Relaxed structures: RuAl

Superlattices of RuAl and RhAl were built with (001) interfaces. Each has n planes of Ru and then n of Rh, and n was varied. Each stands free: its atoms and lattice relaxed, so the two kinds of layer share one in-plane lattice. The two pure crystals are given unstrained, in the same structure.

RuRhAl2 (P4/mmm), 1 + 1 superlattice, relaxed in PBEsol (our DFT code):
{"group": "P4/mmm", "cell": {"a": 2.973, "c": 5.942}, "sites": [["Al", "2g", 0, 0, 0.2556], ["Rh", "1c", 0.5, 0.5, 0], ["Ru", "1d", 0.5, 0.5, 0.5]]}

RuRhAl2 (P4/mmm), 1 + 1 superlattice, relaxed in PBE (VASP):
{"group": "P4/mmm", "cell": {"a": 3.002, "c": 5.995}, "sites": [["Al", "2g", 0, 0, 0.2562], ["Rh", "1c", 0.5, 0.5, 0], ["Ru", "1d", 0.5, 0.5, 0.5]]}

RuRhAl2 (P4/mmm), 1 + 1 superlattice, relaxed in r2SCAN (our DFT code):
{"group": "P4/mmm", "cell": {"a": 2.979, "c": 5.953}, "sites": [["Al", "2g", 0, 0, 0.2564], ["Rh", "1c", 0.5, 0.5, 0], ["Ru", "1d", 0.5, 0.5, 0.5]]}

RuRhAl2 (P4/mmm), 1 + 1 superlattice, relaxed in revPBE (SIESTA):
{"group": "P4/mmm", "cell": {"a": 3.018, "c": 6.024}, "sites": [["Al", "2g", 0, 0, 0.2558], ["Rh", "1c", 0.5, 0.5, 0], ["Ru", "1d", 0.5, 0.5, 0.5]]}

RuRhAl2 (P4/mmm), 2 + 2 superlattice, relaxed in PBEsol (our DFT code):
{"group": "P4/mmm", "cell": {"a": 2.972, "c": 11.903}, "sites": [["Al", "1a", 0, 0, 0], ["Al", "1b", 0, 0, 0.5], ["Al", "2g", 0, 0, 0.2539], ["Rh", "2h", 0.5, 0.5, 0.1238], ["Ru", "2h", 0.5, 0.5, 0.3746]]}

RuRhAl2 (P4/mmm), 2 + 2 superlattice, relaxed in PBE (VASP):
{"group": "P4/mmm", "cell": {"a": 3.001, "c": 12.011}, "sites": [["Al", "1a", 0, 0, 0], ["Al", "1b", 0, 0, 0.5], ["Al", "2g", 0, 0, 0.2543], ["Rh", "2h", 0.5, 0.5, 0.1239], ["Ru", "2h", 0.5, 0.5, 0.3746]]}

RuRhAl2 (P4/mmm), 2 + 2 superlattice, relaxed in revPBE (SIESTA):
{"group": "P4/mmm", "cell": {"a": 3.017, "c": 12.061}, "sites": [["Al", "1a", 0, 0, 0], ["Al", "1b", 0, 0, 0.5], ["Al", "2g", 0, 0, 0.2543], ["Rh", "2h", 0.5, 0.5, 0.124], ["Ru", "2h", 0.5, 0.5, 0.3747]]}
